Relaxed structures from a DFT study of 3C-SiC (F-43m) with In on 6.25% of the Si sites (3.0×10²¹ cm⁻³); periodic array of neutral dopants, at the undoped r2SCAN lattice

They can include metastable forms, forms that only their symmetry keeps from distorting, and reference structures, such as a clean host or a free molecule. Many lattices were held, and may come from another functional.

A doped cell (InSi15C16, net moment 0.2 μB), relaxed in r2SCAN on the undoped crystal's lattice:
{"group": "I-43m", "cell": {"a": 8.713}, "sites": [["C", "8c", 0.1404, 0.1404, 0.1404], ["C", "24g", 0.1227, 0.1227, 0.6256], ["In", "2a", 0, 0, 0], ["Si", "6b", 0, 0, 0.5], ["Si", "24g", 0.0014, 0.2526, 0.2526]]}
